Mn3PdNi4 (I4/mmm)

This crystal was derived from Mn3PtNi4 (Fmmm; itself made from NiMn by substitution) by replacing Pt by Pd.

Method
The geometry is from PBEsol (GPAW, 650 eV cutoff) under symmetry constraints. Single-point runs followed with r2SCAN (VASP). Values from the machine-learned potential SevenNet-0 follow a separate relaxation.

Computing times, on virtual CPUs of a shared Intel Xeon server
Method | k-points | One run
PBEsol (GPAW) | 10×10×10 | 18 min on 8 CPUs
r2SCAN (VASP) | 10×10×10 | not given
SevenNet-0 | n/a | under 1 s on 1 CPU
PBEsol+DMFT (w2dynamics) | 12×12×12 | not given
One run is the wall time to compute the 8-atom cell from scratch, at fixed geometry with those k-points, plus any analysis of its bands, orbitals and charges, which differs between methods. DMFT's k-points and times are for primitive cells, which can have fewer atoms, and one run covers its bands and all the iterations of its loop.

The formation energy's elemental references include antiferromagnetic fcc Mn. The density of states is a broadened average over interpolated bands, and can be 20% or more from the value at the Fermi level itself. The spins were started parallel, and another order may lie lower.

Structure
data_Mn3PdNi4
_symmetry_space_group_name_H-M 'I4/mmm'
_symmetry_Int_Tables_number 139
_cell_length_a 3.533
_cell_length_b 3.533
_cell_length_c 14.368
_cell_angle_alpha 90
_cell_angle_beta 90
_cell_angle_gamma 90
loop_
_atom_site_label
_atom_site_fract_x
_atom_site_fract_y
_atom_site_fract_z
Mn1 0 0 0.2512
Mn2 0 0 0
Ni1 0 0.5 0.1333
Pd1 0 0 0.5

Properties
Property | PBEsol | SevenNet-0 | r2SCAN
Formation energy (eV/atom) | −0.006 | −0.093 | n/a
Spin moment per atom (μB) | 0.65 | n/a | 1.67
Volume per atom (Å³) | 11.21 | 12.61 | n/a
Bulk modulus (GPa) | n/a | 148 | n/a
Density of states at E_F (states/eV per atom) | 1.14 | n/a | 0.62

It has no band gap in PBEsol, and the states at the Fermi level are mainly Mn d and Ni d. Dynamical mean-field theory (PBEsol+DMFT in w2dynamics; U = 6 eV and J = 0.76 eV on Mn d; U = 8.5 eV and J = 0.93 eV on Ni d; U = 5.1 eV and J = 0.7 eV on Pd d) describes the paramagnet at 600 K. Such results depend on U and J. The paramagnet is a bad metal, in which d electrons of Mn scatter too strongly to form quasiparticles, so it has no mass enhancement. It has unscreened d moments of up to 3.6 μB.

Stability
At 0 K, SevenNet-0 finds no imaginary vibration in a supercell of 16 atoms.